Relaxed structures: TaNb3W4Mo4

A uniaxial stress strained TaNb3W4Mo4 along [100]. Positive strain is tensile. Indices refer to the conventional cell of the ordered crystal (Cm). The atoms and the rest of the lattice relaxed, so that the only stress is the imposed one.

TaNb3W4Mo4 (Cm), -3% uniaxial strain along [100], relaxed in PBE:
{"group": "Cm", "cell": {"a": 8.839, "b": 6.469, "c": 7.239, "beta": 107.79}, "sites": [["Mo", "2a", 0.4981, 0, 0.9953], ["Mo", "2a", 0.4994, 0.5, 0.9953], ["Mo", "4b", 0.2486, 0.2501, 0.9946], ["Nb", "2a", 0.3332, 0.5, 0.3327], ["Nb", "4b", 0.0832, 0.25, 0.3328], ["Ta", "2a", 0.3333, 0, 0.3329], ["W", "2a", 0.1675, 0.5, 0.6719], ["W", "2a", 0.1685, 0, 0.6718], ["W", "4b", 0.4182, 0.2503, 0.6726]]}

TaNb3W4Mo4 (Cm), -1.5% uniaxial strain along [100], relaxed in PBE:
{"group": "Cm", "cell": {"a": 8.976, "b": 6.445, "c": 7.208, "beta": 108.16}, "sites": [["Mo", "2a", 0.4981, 0, 0.9952], ["Mo", "2a", 0.4994, 0.5, 0.9952], ["Mo", "4b", 0.2486, 0.2501, 0.9945], ["Nb", "2a", 0.3332, 0.5, 0.3326], ["Nb", "4b", 0.0832, 0.25, 0.3326], ["Ta", "2a", 0.3332, 0, 0.3328], ["W", "2a", 0.1675, 0.5, 0.6722], ["W", "2a", 0.1685, 0, 0.6721], ["W", "4b", 0.4182, 0.2503, 0.6729]]}

TaNb3W4Mo4 (Cm), +1.5% uniaxial strain along [100], relaxed in PBE:
{"group": "Cm", "cell": {"a": 9.249, "b": 6.407, "c": 7.147, "beta": 108.92}, "sites": [["Mo", "2a", 0.4981, 0, 0.9952], ["Mo", "2a", 0.4995, 0.5, 0.9951], ["Mo", "4b", 0.2486, 0.2502, 0.9943], ["Nb", "2a", 0.3331, 0.5, 0.3325], ["Nb", "4b", 0.0831, 0.25, 0.3324], ["Ta", "2a", 0.3332, 0, 0.3326], ["W", "2a", 0.1675, 0.5, 0.6724], ["W", "2a", 0.1687, 0, 0.6723], ["W", "4b", 0.4183, 0.2503, 0.6732]]}

TaNb3W4Mo4 (Cm), +3% uniaxial strain along [100], relaxed in PBE:
{"group": "Cm", "cell": {"a": 9.386, "b": 6.39, "c": 7.118, "beta": 109.3}, "sites": [["Mo", "2a", 0.498, 0, 0.9953], ["Mo", "2a", 0.4996, 0.5, 0.9951], ["Mo", "4b", 0.2486, 0.2502, 0.9943], ["Nb", "2a", 0.3331, 0.5, 0.3324], ["Nb", "4b", 0.0831, 0.25, 0.3324], ["Ta", "2a", 0.3331, 0, 0.3325], ["W", "2a", 0.1675, 0.5, 0.6724], ["W", "2a", 0.1687, 0, 0.6723], ["W", "4b", 0.4183, 0.2503, 0.6733]]}

TaNb3W4Mo4 (Cm), +3% uniaxial strain along [100], other dimensions held, relaxed in PBE:
{"group": "Cm", "cell": {"a": 9.386, "b": 6.425, "c": 7.199, "beta": 109.06}, "sites": [["Mo", "2a", 0.4979, 0, 0.9948], ["Mo", "2a", 0.4995, 0.5, 0.9946], ["Mo", "4b", 0.2485, 0.2501, 0.9939], ["Nb", "2a", 0.3332, 0.5, 0.3326], ["Nb", "4b", 0.0832, 0.25, 0.3326], ["Ta", "2a", 0.3332, 0, 0.3327], ["W", "2a", 0.1675, 0.5, 0.6727], ["W", "2a", 0.1688, 0, 0.6726], ["W", "4b", 0.4184, 0.2502, 0.6735]]}
